Cubic Cu3InC from first principles

Cu3InC was modelled from Ni3InC (Pm-3m) by replacing Ni by Cu.

The geometry is from r2SCAN (our DFT code, 500 eV cutoff) under symmetry constraints. Values from the hybrid HSE06 (our DFT code), PBEsol (our DFT code) and the machine-learned potential SevenNet-l3i5 follow a separate relaxation.

Computing times, on virtual CPUs of a shared AMD EPYC server
Method | k-points | One run
r2SCAN (our DFT code) | 9×9×9 | 20 s on 1 CPU
r2SCAN (VASP) | 9×9×9 | not given
PBEsol (our DFT code) | 9×9×9 | 15 s on 1 CPU
r2SCAN (our DFT code, second run) | 9×9×9 | 12 s on 1 CPU
HSE06 (our DFT code) | 7×7×7 | 32 s on 2 CPUs
SevenNet-l3i5 | n/a | under 1 s on 1 CPU
One run is the wall time to compute the 5-atom cell from scratch, at fixed geometry with those k-points, plus any analysis of its bands, orbitals and charges, which differs between methods.

A machine-learned potential finds that this structure, once disturbed, distorts and gains at least 8 meV per atom. The formation energy's elemental references include diamond-cubic C. HSE06 tends to make a metal's bands too wide and its moments too large, so a GGA is often nearer to measurement. The density of states is a broadened average over interpolated bands, and can be 20% or more from the value at the Fermi level itself.

Property | r2SCAN | HSE06 | PBEsol | SevenNet-l3i5
Formation energy (eV/atom) | 0.399 | 0.429 | 0.402 | 0.389
Volume per atom (Å³) | 12.85 | 13.05 | 12.60 | 13.24
Bulk modulus (GPa) | n/a | 121 | 144 | 139
Density of states at E_F (states/eV per atom) | 0.32 | 0.25 | 0.33 | n/a
Shear modulus (GPa) | n/a | n/a | 44 | 18
Debye temperature from elasticity (K) | n/a | n/a | 330 | 214
Highest phonon at Γ (cm⁻¹) | 538 | 547 | 555 | 601

It has no band gap in r2SCAN. It has none in HSE06 either.

At 0 K, r2SCAN finds no imaginary vibration at the zone centre, though SevenNet-l3i5 finds a vibration that is very soft or unstable. In r2SCAN it is unstable against its elements.

The crystal is cubic (Pm-3m). Its primitive cell in POSCAR format:
Cu3InC
1.0
4.0052 0 0
0 4.0052 0
0 0 4.0052
C Cu In
1 3 1
Direct
0.5 0.5 0.5
0 0.5 0.5
0.5 0 0.5
0.5 0.5 0
0 0 0